Ga2AlNP2 (Imm2)

The starting structure is that of GaP (F-43m), with 1/3 of the Ga replaced by Al and 1/3 of the P replaced by N in one ordered arrangement.

VASP relaxed the cell in PBE, with PBE PAW potentials (N, Al, P, Ga_d), a 520 eV cutoff, Gaussian smearing of 0.02 eV. That geometry also served for G0W0@PBE (VASP). A copy was also relaxed with the machine-learned potential SevenNet-0.

Computing times, on virtual CPUs of a shared server
Method | k-points | One run
PBE (VASP) | 7×7×7 | not given
r2SCAN+rVV10 (VASP) | 7×7×7 | not given
HSE06@PBE (GPAW) | 4×4×4 | 5.7 min on 2 CPUs
G0W0@PBE (VASP) | 3×3×3 | not given
SevenNet-0 | n/a | under 1 s on 1 CPU
One run is the wall time to compute the 6-atom cell from scratch, at fixed geometry with those k-points, plus any analysis of its bands, orbitals and charges, which differs between methods.

The G0W0@PBE gap is rough, as its k-mesh is coarse. The formation energy's elemental references include orthorhombic P.

{"space_group": "Imm2 (No. 44)", "abc_angstrom": [3.643, 3.706, 15.223], "angles": [90, 90, 90], "sites": [["N", "2b", 0.5, 0, 0.4113], ["Al", "2a", 0, 0, 0.3556], ["P", "2b", 0, 0.5, 0.2618], ["P", "2b", 0.5, 0, 0.0741], ["Ga", "2a", 0, 0, 0.9794], ["Ga", "2a", 0, 0, 0.6678]]}

Al has 2 N at 2.01 and 2 P at 2.34 Å.

Band gap (eV): PBE gives 0.38, G0W0@PBE gives 1.07
Formation energy (eV/atom): PBE gives −0.424, SevenNet-0 gives −0.410
Volume per atom (Å³): PBE gives 17.13, SevenNet-0 gives 17.36
Bulk modulus (GPa): PBE gives 99, SevenNet-0 gives 83
Harmonic-mean electron mass (m_e): PBE gives 0.104
Harmonic-mean hole mass (m_e): PBE gives 0.21

In PBE the gap is direct; the valence edge is mainly P p.

At 0 K, PBE finds no imaginary vibration at the zone centre.